Cubic Ni4AgS8 from first principles

The starting structure is a calculated one from the Alexandria database (agm006093103).

Method
We optimised the atoms and lattice with plane-wave r2SCAN in VASP, keeping the symmetry. For comparison we relaxed it with PBEsol (VASP) and the machine-learned potential PET-OMat-S.

Computing times, on virtual CPUs of a shared Intel Xeon server
Method | k-points | One run
r2SCAN (VASP) | 6×6×6 | not given
PBEsol (VASP) | 6×6×6 | not given
MS-B86bl (VASP) | 6×6×6 | not given
PET-OMat-S | n/a | under 1 s on 1 CPU
PBEsol+DMFT (w2dynamics) | 6×6×6 | 8.3 min on 8 CPUs
One run is the wall time to compute the 13-atom cell from scratch, at fixed geometry with those k-points, plus any analysis of its bands, orbitals and charges, which differs between methods. DMFT's k-points and times are for primitive cells, which can have fewer atoms, and one run covers its bands and all the iterations of its loop.

The properties listed below are for a state with no moment on Ni. The formation energy's elemental references include the S8 molecule. The density of states is a broadened average over interpolated bands, and can be 20% or more from the value at the Fermi level itself.

Structure
data_Ni4AgS8
_symmetry_space_group_name_H-M 'F-43m'
_symmetry_Int_Tables_number 216
_cell_length_a 9.651
_cell_length_b 9.651
_cell_length_c 9.651
_cell_angle_alpha 90
_cell_angle_beta 90
_cell_angle_gamma 90
loop_
_atom_site_label
_atom_site_fract_x
_atom_site_fract_y
_atom_site_fract_z
S1 0.1425 0.1425 0.1425
S2 0.1114 0.1114 0.6114
Ni1 0.1224 0.1224 0.3776
Ag1 0 0 0

Stability
At 0 K, PET-OMat-S finds no imaginary vibration at the zone centre.

Properties
Property | r2SCAN | PBEsol | PET-OMat-S
Formation energy (eV/atom) | −0.309 | −0.290 | −0.228
Volume per atom (Å³) | 17.29 | 16.85 | 17.65
Bulk modulus (GPa) | n/a | n/a | 70
Density of states within 0.4 eV of E_F (states/eV per atom) | 0.50 | 0.52 | n/a

It has no band gap in r2SCAN, and the states at the Fermi level are mainly Ni d and S p. Dynamical mean-field theory (PBEsol+DMFT in w2dynamics; U = 8.5 eV and J = 0.93 eV on Ni d; a static U of 3 eV on S p) describes the paramagnet at 600 K. Such results depend on U and J, and some true Mott insulators stay metals. The paramagnet is a Fermi liquid. It has a mass enhancement of 1.2 and no large unscreened d moment.